Relaxed structures: CuIn

The crystal structure of CuIn was changed from P3m1 to CuPt type or CsCl type. The composition was held, and the atoms and the lattice relaxed within each structure's symmetry.

CuIn (P3m1), unstable to distortion according to a learned potential, relaxed in PBE+D3(BJ) (VASP):
{"group": "P3m1", "cell": {"a": 3.114, "c": 8.634}, "sites": [["Cu", "1a", 0, 0, 0.9727], ["Cu", "1c", "2/3", "1/3", 0.7773], ["In", "1a", 0, 0, 0.5361], ["In", "1b", "1/3", "2/3", 0.2139]]}

CuIn (R-3m), unstable to distortion according to a learned potential, relaxed in PBE (GPAW):
{"group": "R-3m", "cell": {"a": 3.181, "c": 12.643}, "sites": [["Cu", "3b", 0, 0, 0.5], ["In", "3a", 0, 0, 0]]}

CuIn (R-3m), unstable to distortion according to a learned potential, relaxed in PBE+D3(BJ) (VASP):
{"group": "R-3m", "cell": {"a": 3.11, "c": 12.583}, "sites": [["Cu", "3b", 0, 0, 0.5], ["In", "3a", 0, 0, 0]]}

CuIn (Pm-3m), unstable to distortion according to a learned potential, relaxed in PBE+D3(BJ) (VASP):
{"group": "Pm-3m", "cell": {"a": 3.238}, "sites": [["Cu", "1b", 0.5, 0.5, 0.5], ["In", "1a", 0, 0, 0]]}
